Relaxed structures: Sc2Al3N5

In Sc2Al3N5, one N atom in 25 (next to 4 Al) was replaced by C, P or S. All runs used one cell of 50 atoms, in which the atoms and the lattice relaxed.

C substituting for N (next to 4 Al) in Sc2Al3N5 (Imm2), 1 in 25, spin-polarized, relaxed in r2SCAN:
50
Lattice="-6.4609 0 4.4982 3.2309 0 8.997 4.8459 8.2577 2.2494" pbc="T T T"
N 0.02 1.507 1.253
Al -1.622 1.521 2.266
N 1.625 3.189 3.218
N -1.62 0 3.437
N -4.826 0 3.464
N 1.588 6.75 3.492
Al -3.221 0 4.536
Al -0.007 0 4.504
Sc -3.232 3.227 4.511
Sc -0.001 3.236 4.492
Al 3.224 6.736 4.515
Al -6.406 0 4.599
N -0.009 5.096 5.495
N 3.224 5.088 5.477
N -3.225 1.496 5.706
N -0.013 1.498 5.665
Al -1.61 1.518 6.75
Al 1.615 1.525 6.672
Sc 4.845 5.022 6.741
Al -4.829 1.532 6.773
Sc 1.614 5.031 6.76
Sc -1.622 5.06 6.756
N 1.616 3.129 7.703
N -1.609 3.169 7.702
N -4.839 0 7.944
N -1.634 0 7.935
N 4.833 6.76 7.914
C 1.615 0 8.023
N -1.595 6.75 8
N 1.621 6.762 7.956
Al 6.461 6.733 8.921
Al -3.226 0 9.015
Sc -3.22 3.229 8.985
Sc -0.001 3.192 8.988
Sc 3.224 3.197 9.006
Al 0.017 6.726 9.022
Al 3.235 6.739 8.999
Al -0.06 0 9.087
N 0.01 5.069 9.966
N 3.237 5.088 9.952
N -3.214 1.499 10.176
N -0.027 1.508 10.239
Sc 1.626 5.029 11.234
Sc 4.845 5.065 11.237
Al -1.628 1.521 11.281
N -1.624 3.161 12.242
N 1.609 3.17 12.225
N 1.632 6.759 12.425
Al 3.217 6.736 13.531
N 0.001 5.129 14.451

C substituting for N (next to 4 Al) in Sc2Al3N5 (Imm2), 1 in 25, spin-polarized, relaxed in PBEsol:
50
Lattice="-6.4565 0 4.4938 3.2288 0 8.9884 4.8427 8.2353 2.2473" pbc="T T T"
N 0.02 1.513 1.248
Al -1.621 1.523 2.261
N 1.624 3.191 3.224
N -1.619 0 3.432
N -4.822 0 3.459
N 1.586 6.722 3.485
Al -3.219 0 4.528
Al -0.007 0 4.496
Sc -3.229 3.224 4.506
Sc 0 3.233 4.488
Al 3.221 6.713 4.508
Al -6.405 0 4.588
N -0.009 5.073 5.499
N 3.222 5.064 5.481
N -3.223 1.502 5.696
N -0.014 1.504 5.655
Al -1.609 1.52 6.742
Al 1.614 1.524 6.668
Sc 4.842 5.002 6.735
Al -4.825 1.533 6.765
Sc -1.621 5.041 6.75
Sc 1.613 5.011 6.754
N 1.615 3.133 7.704
N -1.608 3.171 7.704
N -4.836 0 7.934
N -1.633 0 7.925
N 1.62 6.734 7.944
N 4.828 6.732 7.902
C 1.614 0 8.007
N -1.594 6.722 7.989
Al 6.456 6.712 8.916
Al -3.223 0 9.003
Sc -3.218 3.225 8.977
Sc -0.001 3.189 8.979
Sc 3.222 3.194 8.997
Al 0.018 6.702 9.012
Al 3.234 6.715 8.99
Al -0.057 0 9.071
N 0.01 5.045 9.965
N 3.235 5.064 9.951
N -3.21 1.504 10.162
N -0.027 1.513 10.226
Sc 1.624 5.01 11.224
Sc 4.842 5.046 11.227
Al -1.628 1.522 11.27
N -1.623 3.163 12.24
N 1.609 3.171 12.222
N 1.633 6.731 12.409
Al 3.214 6.713 13.517
N 0.001 5.102 14.446

P substituting for N (next to 4 Al) in Sc2Al3N5 (Imm2), 1 in 25, relaxed in r2SCAN:
50
Lattice="-6.4983 0 4.5545 3.2514 0 9.1122 4.8748 8.2821 2.2789" pbc="T T T"
N 0.058 1.533 1.309
Al -1.624 1.52 2.295
N 1.641 3.219 3.278
N -4.807 0 3.523
N -1.618 0 3.484
N 1.568 6.751 3.577
Sc -3.255 3.169 4.523
Sc -0.022 3.278 4.515
Al -3.203 0 4.613
Al -0.002 0 4.574
Al 3.251 6.762 4.573
Al -6.253 0 4.787
N 3.247 5.108 5.516
N -0.045 5.115 5.574
N -0.037 1.549 5.7
N -3.238 1.49 5.801
Al 1.619 1.752 6.666
Al -1.617 1.533 6.842
Sc 4.853 5.004 6.793
Sc -1.642 5.062 6.832
Sc 1.62 5.114 6.802
Al -4.837 1.557 6.897
N -1.592 3.18 7.806
N 1.629 3.288 7.778
N -1.69 0 8.047
N 4.838 6.734 7.979
N -4.873 0 8.062
P 1.627 0 8.076
N -1.566 6.75 8.143
N 1.637 6.792 8.08
Al -3.282 0 9.146
Sc 0.017 3.207 9.085
Sc 3.233 3.221 9.11
Sc -3.218 3.261 9.069
Al 3.258 6.749 9.121
Al 0.037 6.726 9.176
Al -0.247 0 9.324
N 0.018 5.063 10.111
N 3.283 5.102 10.085
N -3.22 1.544 10.275
N -0.056 1.531 10.41
Sc 1.656 5.021 11.348
Al -1.66 1.544 11.444
Sc 4.892 5.076 11.363
N 1.624 3.174 12.35
N -1.669 3.167 12.408
N 1.655 6.738 12.554
Al -0.005 6.53 13.5
Al 3.215 6.738 13.723
N 0.006 4.995 14.611

P substituting for N (next to 4 Al) in Sc2Al3N5 (Imm2), 1 in 25, relaxed in PBEsol:
50
Lattice="-6.4906 0 4.55 3.248 0 9.104 4.8693 8.259 2.277" pbc="T T T"
N 0.057 1.54 1.305
Al -1.623 1.521 2.289
N 1.639 3.221 3.283
N -4.799 0 3.515
N -1.615 0 3.478
N 1.567 6.721 3.57
Sc -3.251 3.165 4.518
Sc -0.022 3.277 4.51
Al -3.197 0 4.604
Al -0.002 0 4.565
Al 3.247 6.738 4.566
Al -6.24 0 4.782
N 3.243 5.084 5.519
N -0.045 5.09 5.579
N -0.039 1.554 5.688
N -3.234 1.495 5.791
Al 1.616 1.759 6.655
Al -1.613 1.534 6.835
Sc -1.64 5.042 6.827
Sc 4.847 4.982 6.787
Sc 1.619 5.094 6.795
Al -4.83 1.558 6.891
N -1.589 3.181 7.807
N 1.628 3.288 7.784
N -1.689 0 8.035
N 4.83 6.705 7.965
N -4.868 0 8.052
P 1.626 0 8.065
N -1.564 6.719 8.132
N 1.635 6.764 8.068
Al -3.279 0 9.135
Sc 0.017 3.203 9.077
Sc 3.229 3.217 9.104
Sc -3.214 3.259 9.06
Al 3.256 6.725 9.112
Al 0.039 6.701 9.168
Al -0.251 0 9.315
N 0.018 5.038 10.11
N 3.28 5.078 10.084
N -3.212 1.549 10.26
N -0.055 1.538 10.397
Sc 1.655 5 11.336
Al -1.66 1.545 11.434
Sc 4.886 5.056 11.354
N 1.622 3.175 12.346
N -1.666 3.169 12.406
N 1.657 6.71 12.537
Al -0.005 6.5 13.482
Al 3.209 6.714 13.711
N 0.007 4.97 14.611

S substituting for N (next to 4 Al) in Sc2Al3N5 (Imm2), 1 in 25, relaxed in r2SCAN:
50
Lattice="-6.4789 0 4.5244 3.2391 0 9.0484 4.859 8.3314 2.262" pbc="T T T"
N 0.039 1.519 1.268
Al -1.619 1.533 2.279
N 1.627 3.209 3.242
N -4.815 0 3.482
N -1.611 0 3.455
N 1.578 6.815 3.527
Al 0 0 4.541
Sc -3.243 3.22 4.512
Sc -0.021 3.285 4.498
Al 3.24 6.799 4.541
Al -3.193 0 4.574
Al -6.216 0 4.754
N -0.034 5.146 5.519
N 3.232 5.147 5.474
N -3.231 1.495 5.748
N -0.023 1.528 5.688
Al 1.613 1.793 6.6
Al -1.619 1.546 6.792
Al -4.827 1.561 6.834
Sc 4.838 5.046 6.76
Sc -1.623 5.074 6.81
Sc 1.616 5.111 6.774
N -1.593 3.183 7.753
N 1.622 3.252 7.751
N 4.836 6.804 7.95
N -4.86 0 7.993
N -1.668 0 7.986
S 1.617 0 7.997
N 1.628 6.837 8.01
N -1.581 6.812 8.055
Sc -3.217 3.278 9.021
Al -3.277 0 9.08
Sc 0.009 3.247 9.057
Sc 3.236 3.257 9.072
Al 0.032 6.77 9.096
Al 3.24 6.785 9.054
Al -0.27 0 9.265
N 0.007 5.123 10.029
N 3.266 5.148 10.015
N -3.224 1.526 10.227
N -0.042 1.516 10.314
Sc 1.642 5.053 11.283
Sc 4.868 5.084 11.319
Al -1.649 1.561 11.358
N -1.654 3.185 12.306
N 1.613 3.184 12.26
N 1.635 6.806 12.489
Al -0.007 6.539 13.386
Al 3.21 6.77 13.62
N 0.002 5.079 14.537

S substituting for N (next to 4 Al) in Sc2Al3N5 (Imm2), 1 in 25, relaxed in PBEsol:
50
Lattice="-6.4741 0 4.5198 3.237 0 9.0395 4.8556 8.3052 2.2599" pbc="T T T"
N 0.037 1.528 1.263
Al -1.618 1.534 2.274
N 1.625 3.209 3.251
N -1.609 0 3.447
N -4.809 0 3.473
N 1.579 6.781 3.52
Al -0.001 0 4.533
Sc -3.241 3.215 4.506
Sc -0.021 3.281 4.493
Al 3.238 6.771 4.534
Al -3.19 0 4.565
Al -6.208 0 4.748
N -0.033 5.119 5.525
N 3.229 5.12 5.479
N -3.23 1.5 5.737
N -0.025 1.533 5.677
Al 1.612 1.798 6.59
Al -1.617 1.547 6.783
Al -4.823 1.562 6.827
Sc 4.834 5.024 6.753
Sc -1.622 5.053 6.802
Sc 1.615 5.09 6.766
N -1.591 3.184 7.755
N 1.621 3.253 7.757
N 4.83 6.772 7.937
N -4.857 0 7.982
N -1.668 0 7.972
S 1.617 0 7.985
N -1.581 6.778 8.043
N 1.626 6.805 7.997
Sc 0.009 3.242 9.047
Sc -3.214 3.273 9.01
Al 3.239 6.758 9.043
Al -3.274 0 9.068
Sc 3.233 3.252 9.062
Al 0.032 6.743 9.087
Al -0.272 0 9.254
N 0.006 5.096 10.031
N 3.265 5.122 10.015
N -3.218 1.531 10.211
N -0.04 1.524 10.3
Al -1.648 1.563 11.346
Sc 1.642 5.032 11.27
Sc 4.865 5.063 11.307
N -1.652 3.187 12.305
N 1.611 3.186 12.259
N 1.637 6.774 12.471
Al -0.007 6.507 13.369
Al 3.208 6.743 13.606
N 0.003 5.053 14.536
